Computed properties of Be2Zn6S6TeSe (Pm)

Be2Zn6S6TeSe was built from BeZn3S3Se (R3m; itself made from BeZn3S4 by substitution) by replacing 50% of the Se by Te in an ordered pattern.

We optimised the atoms and lattice with plane-wave PBEsol in VASP, keeping the symmetry. We then ran the hybrid HSE06 (VASP) and MS2 (GPAW) on the result. For comparison we relaxed it with the machine-learned potential SevenNet-l3i5.

Computing times, on virtual CPUs of a shared server
Method | k-points | One run
PBEsol (VASP) | 7×4×2 | not given
MS2 (GPAW) | 7×4×2 | 14 min on 6 CPUs
HSE06 (VASP) | 4×2×1 | not given
SevenNet-l3i5 | n/a | under 1 s on 1 CPU
One run is the wall time to compute the 16-atom cell from scratch, at fixed geometry with those k-points, plus any analysis of its bands, orbitals and charges, which differs between methods.

Spin-orbit coupling is left out of the properties listed below, though the crystal holds Te. The formation energy's elemental references include the S8 molecule.

Property | Method and value
Band gap (eV) | PBEsol gives 0.93, HSE06 gives 2.01, MS2 gives 1.27
Formation energy (eV/atom) | PBEsol gives −0.707, SevenNet-l3i5 gives −0.722
Volume per atom (Å³) | PBEsol gives 19.38, SevenNet-l3i5 gives 20.39
Bulk modulus (GPa) | SevenNet-l3i5 gives 67
Harmonic-mean electron mass (m_e) | PBEsol gives 0.184
Harmonic-mean hole mass (m_e) | PBEsol gives 0.33

In PBEsol the gap is direct in this ordered cell; the valence edge is mainly Te p; the conduction edge is mainly S s and Zn s.

At 0 K, SevenNet-l3i5 finds no imaginary vibration in a supercell of 64 atoms.

The crystal is monoclinic (Pm). Its primitive cell in fractional coordinates:
a, b, c = 3.79, 6.56, 12.663 Å; α, β, γ = 100°, 90°, 90°
Be 0 0.2453 0.7318
Be 0.5 0.7452 0.7404
S 0 0.0596 0.19
S 0.5 0.5673 0.1954
S 0 0.8144 0.4422
S 0.5 0.313 0.4396
S 0.5 0.0623 0.69
S 0 0.5649 0.691
Zn 0 0.9869 0.0051
Zn 0.5 0.5205 0.0126
Zn 0 0.7533 0.2576
Zn 0.5 0.2488 0.2526
Zn 0.5 0.0015 0.5039
Zn 0 0.5013 0.5038
Te 0 0.3084 0.9233
Se 0.5 0.8072 0.9205